Computed properties of Li4Ag2PbBi (R3m)

The starting structure is that of Li2AuPb (F-43m), with Au replaced by Ag and half of the Pb replaced by Bi in one ordered arrangement.

The geometry is from PBEsol (420 eV cutoff) under symmetry constraints. Values from the machine-learned potential PET-OMAD-S follow a separate relaxation.

Computing times, on virtual CPUs of a shared Intel Xeon (Granite Rapids) server
Method | k-points | One run
PBEsol | 9×9×9 | 1.8 min on 2 CPUs
r2SCAN+SOC | 9×9×9 | 10 min on 2 CPUs
PET-OMAD-S | n/a | under 1 s on 1 CPU
One run is the wall time to compute the 8-atom cell from scratch, at fixed geometry with those k-points, plus any analysis of its bands, orbitals and charges, which differs between methods.

The density of states is a broadened average over interpolated bands, and can be 20% or more from the value at the Fermi level itself.

The crystal is trigonal (R3m). Its primitive cell in fractional coordinates:
a, b, c = 4.711, 4.711, 8.203 Å; α, β, γ = 90°, 106.69°, 120°
Li 0.7501 0.8751 0.6252
Li 0.498 0.249 0.747
Li 0.752 0.376 0.128
Li 0.502 0.751 0.253
Ag 0.2442 0.6221 0.8662
Ag 0.2532 0.1266 0.3798
Pb 0.9981 0.499 0.4971
Bi 0.0024 0.0012 0.0036

Property | Method and value
Formation energy (eV/atom) | PBEsol gives −0.338, PET-OMAD-S gives −0.325
Volume per atom (Å³) | PBEsol gives 18.59, PET-OMAD-S gives 18.58
Bulk modulus (GPa) | PBEsol gives 46, PET-OMAD-S gives 44
Density of states at E_F (states/eV per atom) | PBEsol gives 0.20
Shear modulus (GPa) | PBEsol gives 19, PET-OMAD-S gives 15
Debye temperature from elasticity (K) | PBEsol gives 204, PET-OMAD-S gives 180
Highest phonon at Γ (cm⁻¹) | PBEsol gives 315, PET-OMAD-S gives 310

It has no band gap in PBEsol.

At 0 K, PBEsol finds no imaginary vibration at the zone centre, though PET-OMAD-S finds a vibration that is very soft or unstable.